BaRuO2S (P4/mmm)

This crystal was modelled from SrRuO2S (P4/mmm; itself made from SrRuO3 by substitution) by replacing Sr by Ba.

PBE: plane-wave DFT (VASP), gave the structure
MACE-MPA-0: machine-learned potential, relaxed for itself
r2SCAN: meta-GGA DFT (VASP), at the PBE geometry

Computing times, on virtual CPUs of a shared server
Method | k-points | One run
PBE (VASP) | 9×9×7 | 3.5 min on 2 CPUs
r2SCAN (VASP) | 9×9×7 | 7.7 min on 2 CPUs
MACE-MPA-0 | n/a | under 1 s on 1 CPU
One run is the wall time to compute the 5-atom cell from scratch, at fixed geometry with those k-points, plus any analysis of its bands, orbitals and charges, which differs between methods.

A machine-learned potential finds that this structure, once disturbed, distorts and gains at least 110 meV per atom. The density of states is a broadened average over interpolated bands, and can be 20% or more from the value at the Fermi level itself. In a related crystal, the spin moment per atom still moved on a denser k-mesh. The formation energy's elemental references include the S8 molecule. Bulk BaRuO2S was computed with parallel spins. At its relaxed geometry under PBE, one antiparallel start ends about 50 meV per magnetic atom higher, and no other order was tried.

The crystal is tetragonal (P4/mmm). Its primitive cell in POSCAR format:
BaRuO2S
1.0
4.1679 0 0
0 4.1679 0
0 0 4.7301
O S Ba Ru
2 1 1 1
Direct
0.5 0 0
0 0.5 0
0 0 0.5
0.5 0.5 0.5
0 0 0

At 0 K, MACE-MPA-0 finds it unstable, with imaginary vibration at the zone centre (down to 144i cm⁻¹).

Method | Formation energy (eV/atom) | Spin moment per atom (μB) | Volume per atom (Å³) | Density of states at E_F (states/eV per atom)
PBE | −1.204 | 0.42 | 16.43 | 0.62
MACE-MPA-0 | −1.277 | n/a | 16.90 | n/a
r2SCAN | n/a | 0.50 | n/a | 0.31

It has no band gap in PBE, and the states at the Fermi level are mainly Ru d and O p.